Relaxed structures: TaMoGeSi3

The amount of Zn in TaMoGeSi3 was varied, by putting it in place of one Si atom (next to 1 Ge, 4 Mo, 4 Si and 1 Ta) in cells of 24 and 12 atoms. In each cell the atoms and the lattice relaxed.

Zn substituting for Si (next to 1 Ge, 4 Mo, 4 Si and 1 Ta) in TaMoGeSi3 (P4mm), 8.33% Zn, relaxed in LDA (VASP):
{"group": "I4mm", "cell": {"a": 6.475, "c": 16.182}, "sites": [["Ge", "2a", 0, 0, 0.326], ["Ge", "2a", 0, 0, 0.8321], ["Ge", "4b", 0, 0.5, 0.3309], ["Mo", "8c", 0.2444, 0.2444, 0.7488], ["Si", "2a", 0, 0, 0.6665], ["Si", "4b", 0, 0.5, 0.1681], ["Si", "8c", 0.2477, 0.2477, 0.0867], ["Si", "8c", 0.2486, 0.2486, 0.4173], ["Ta", "2a", 0, 0, 0.5005], ["Ta", "2a", 0, 0, 0.9984], ["Ta", "4b", 0, 0.5, 0.0008], ["Zn", "2a", 0, 0, 0.1658]]}

Zn substituting for Si (next to 1 Ge, 4 Mo, 4 Si and 1 Ta) in TaMoGeSi3 (P4mm), 16.7% Zn, relaxed in LDA (VASP):
12
Lattice="-3.2358 -3.2358 0 -3.2358 3.2358 0 0 3.2358 -8.1436" pbc="T T T"
Ta -3.236 0 -8.112
Si -4.854 1.618 -6.784
Si -1.618 1.618 -6.784
Ge -3.236 0 -5.388
Ge -3.236 3.236 -5.335
Mo -4.854 1.618 -4.079
Mo -1.618 1.618 -4.079
Si -3.236 0 -2.755
Zn -3.236 3.236 -2.683
Si -4.854 1.618 -1.427
Si -1.618 1.618 -1.427
Ta -3.236 0 -0.006
